Monoclinic Ca2MgC3N6 from first principles

This crystal was built from CaCN2 (R-3m) by replacing 33.3% of the Ca by Mg in an ordered pattern.

How was it computed?
We optimised the atoms and lattice with plane-wave PBEsol in VASP, keeping the symmetry. We then ran the hybrid HSE06@PBE (GPAW) on the result.

Computing times, on virtual CPUs of a shared Intel Xeon server
Method | k-points | One run
PBEsol (VASP) | 6×5×5 | not given
GLLB-SC (GPAW) | 6×5×5 | 11 min on 2 CPUs
HSE06@PBE (GPAW) | 3×3×3 | 3 min on 4 CPUs
One run is the wall time to compute the 12-atom cell from scratch, at fixed geometry with those k-points, plus any analysis of its bands, orbitals and charges, which differs between methods.

The formation energy's elemental references include diamond-cubic C. The thermal expansion is from quasi-harmonic theory to first order, for the perfect crystal. Against 85 measured crystals, PBEsol's mean coefficient was typically 8% off in insulators and 12% in metals, mostly too low, and one time in ten a quarter off or more. The phonons were computed in supercells, with k-meshes of their own. The learned potential's expansion is only a rough guide: typically 10% off PBEsol's, and at times a third or more.

What does the calculation predict?
Property | Method and value
Band gap (eV) | PBEsol gives 3.57, HSE06@PBE gives 4.92
Formation energy (eV/atom) | PBEsol gives −0.859
Volume per atom (Å³) | PBEsol gives 13.02
Mean linear thermal expansion coefficient at 300 K (10⁻⁶/K) | PBEsol gives 10.1

In PBEsol the gap is indirect; the valence edge is mainly N p. GLLB-SC in the program GPAW disagrees on the band gap, giving 6.61 eV.

What is known of its stability?
At 0 K, PBEsol finds no imaginary vibration at the zone centre. Its PBEsol energy of mixing from CaCN2 and MgCN2 in the R-3m structure is +12 meV/atom.

Where are the atoms?
The crystal is monoclinic (C2/m). Its primitive cell in POSCAR format:
Ca2MgC3N6
1.0
1.7648 1.0189 4.8432
-5.2856 -3.0516 -0.0045
0.0018 -6.1063 -0.0023
C N Mg Ca
3 6 1 2
Direct
0.5 0.5 0
0.5 0.8469 0.3061
0.5 0.1531 0.6939
0.247 0.3905 0
0.2458 0.775 0.3069
0.2458 0.0819 0.6931
0.7542 0.9181 0.3069
0.7542 0.225 0.6931
0.753 0.6095 0
0 0 0
0 0.3328 0.3344
0 0.6672 0.6656